Relaxed structures: GaAlNP

In GaAlNP, every P atom was replaced by As or Sb. Each began in the structure of GaAlNP, and the atoms and the lattice relaxed within its symmetry.

GaAlNSb (Pmm2), unstable to distortion according to a learned potential, relaxed in PBEsol (Quantum ESPRESSO):
{"group": "Pmm2", "cell": {"a": 3.257, "b": 3.946, "c": 5.654}, "sites": [["Al", "1d", 0.5, 0.5, 0.5858], ["Ga", "1a", 0, 0, 0.8867], ["N", "1b", 0, 0.5, 0.7545], ["Sb", "1c", 0.5, 0, 0.273]]}
